Relaxed structures: CoCu4

Films of CoCu4 with (100) faces were cut to different thicknesses. Each has the bulk's composition, and bare surfaces. Indices refer to the conventional cell of the ordered crystal (C2/m). On the cubic axes of the simpler crystal in which Co and Cu aren't told apart, (100) is of the type {211}. The in-plane lattice was held at the bulk's, and all atoms relaxed.

The (100) surface of CoCu4 (C2/m), 3.6 Å film, spin-polarized, relaxed in PBEsol:
5
Lattice="6.1627 0 0 0 2.4718 0 0 0 15.9422" pbc="T T F"
Cu 3.037 1.236 6.652
Cu 0.94 0 7.176
Co 5.089 1.236 7.971
Cu 3.076 0 8.767
Cu 0.979 1.236 9.29

The (100) surface of CoCu4 (C2/m), 10.9 Å film, spin-polarized, relaxed in PBEsol:
15
Lattice="6.1627 0 0 0 2.4718 0 0 0 23.2417" pbc="T T F"
Cu 3.048 1.236 6.617
Cu 0.977 0 7.248
Co 5.108 1.236 7.929
Cu 3.054 0 8.723
Cu 0.952 1.236 9.442
Cu 5.069 0 10.138
Cu 2.985 1.236 10.909
Co 0.935 0 11.621
Cu 5.047 1.236 12.333
Cu 2.963 0 13.104
Cu 0.917 1.236 13.8
Cu 4.978 0 14.519
Co 2.924 1.236 15.313
Cu 0.892 0 15.994
Cu 4.984 1.236 16.624

The (100) surface of CoCu4 (C2/m), 14.6 Å film, spin-polarized, relaxed in PBEsol:
20
Lattice="6.1627 0 0 0 2.4718 0 0 0 26.8914" pbc="T T F"
Cu 3.06 1.236 6.613
Cu 0.987 0 7.248
Co 5.117 1.236 7.928
Cu 3.063 0 8.718
Cu 0.96 1.236 9.441
Cu 5.078 0 10.14
Cu 2.992 1.236 10.903
Co 0.94 0 11.62
Cu 5.049 1.236 12.341
Cu 2.968 0 13.094
Cu 0.91 1.236 13.797
Cu 4.992 0 14.551
Co 2.937 1.236 15.271
Cu 0.885 0 15.989
Cu 4.962 1.236 16.752
Cu 2.917 0 17.451
Cu 0.815 1.236 18.173
Co 4.923 0 18.963
Cu 2.89 1.236 19.643
Cu 0.818 0 20.278
